Relaxed structures: PbSi3C4

Films of PbSi3C4 with (11-20) faces were cut to different thicknesses. Each has the bulk's composition, and bare surfaces. Indices refer to the conventional cell of the ordered crystal (P3m1). The in-plane lattice was held at the bulk's, and all atoms relaxed.

The (11-20) surface of PbSi3C4 (P3m1), 4.8 Å film, relaxed in PBEsol (VASP):
24
Lattice="10.7157 0 0 0 5.5902 0 0 0 16.2304" pbc="T T F"
Pb 0.754 3.007 5.986
C 10.363 1.13 6.531
C 5.37 0.89 6.55
C 7.941 4.73 6.654
Si 8.622 0.795 6.805
Si 3.611 0.998 6.834
Si 6.178 4.88 6.795
C 2.658 2.478 7.285
Si 5.981 1.845 8.115
C 7.845 1.924 8.115
C 10.424 3.409 8.115
C 5.459 3.694 8.115
Si 8.576 3.689 8.115
Si 3.632 3.76 8.115
C 2.963 5.417 8.115
Pb 0.688 5.525 8.115
C 2.658 2.478 8.945
Si 8.622 0.795 9.425
Si 3.611 0.998 9.396
Si 6.178 4.88 9.436
C 7.941 4.73 9.576
C 5.37 0.89 9.68
C 10.363 1.13 9.699
Pb 0.754 3.007 10.244

The (11-20) surface of PbSi3C4 (P3m1), 6.5 Å film, relaxed in PBEsol (VASP):
32
Lattice="10.7157 0 0 0 5.5902 0 0 0 17.8456" pbc="T T F"
Pb 0.997 3.067 5.588
C 5.395 0.874 6.649
C 2.891 2.676 6.653
C 7.992 4.797 6.75
Si 8.618 0.91 6.904
Si 3.632 1.093 6.897
Si 6.193 4.889 6.926
C 10.294 1.74 7.075
Pb 0.691 5.337 7.808
C 10.25 2.835 7.968
Si 3.484 3.672 8.041
Si 5.96 1.857 8.112
Si 8.501 3.633 8.107
C 5.39 3.691 8.102
C 2.951 5.498 8.136
C 7.802 1.879 8.214
C 7.802 4.674 9.632
Si 8.501 0.838 9.739
C 5.39 0.896 9.743
C 2.951 2.703 9.71
Si 5.96 4.652 9.733
Si 3.484 0.877 9.804
C 10.25 0.04 9.878
Pb 0.691 2.541 10.038
C 10.294 4.535 10.771
Si 6.193 2.094 10.92
Si 8.618 3.706 10.941
Si 3.632 3.888 10.949
C 7.992 2.002 11.095
C 5.395 3.669 11.196
C 2.891 5.471 11.193
Pb 0.997 0.272 12.257

The (11-20) surface of PbSi3C4 (P3m1), 8.1 Å film, relaxed in PBEsol (VASP):
40
Lattice="10.7157 0 0 0 5.5902 0 0 0 19.4609" pbc="T T F"
Pb 1.079 3.14 5.517
C 5.403 0.89 6.662
C 2.899 2.692 6.685
C 7.965 4.832 6.783
Si 8.569 0.965 6.878
Si 3.649 1.114 6.912
C 10.228 1.848 6.887
Si 6.187 4.901 6.949
Pb 0.632 5.392 7.709
C 10.212 2.945 7.78
Si 3.501 3.673 8.096
Si 8.494 3.663 8.142
C 2.918 5.496 8.138
Si 5.973 1.834 8.176
C 5.422 3.683 8.166
C 7.822 1.886 8.275
C 10.447 0.513 9.73
Si 8.577 0.832 9.73
Si 3.473 0.86 9.73
C 5.379 0.882 9.73
Pb 0.742 2.563 9.73
C 3.032 2.753 9.73
Si 6.048 4.627 9.73
C 8.001 4.59 9.73
C 7.822 1.886 11.186
Si 5.973 1.834 11.285
C 5.422 3.683 11.295
Si 8.494 3.663 11.319
C 2.918 5.496 11.323
Si 3.501 3.673 11.365
C 10.212 2.945 11.681
Pb 0.632 5.392 11.751
Si 3.649 1.114 12.548
Si 6.187 4.901 12.512
Si 8.569 0.965 12.583
C 10.228 1.848 12.574
C 7.965 4.832 12.678
C 5.403 0.89 12.799
C 2.899 2.692 12.776
Pb 1.079 3.14 13.944
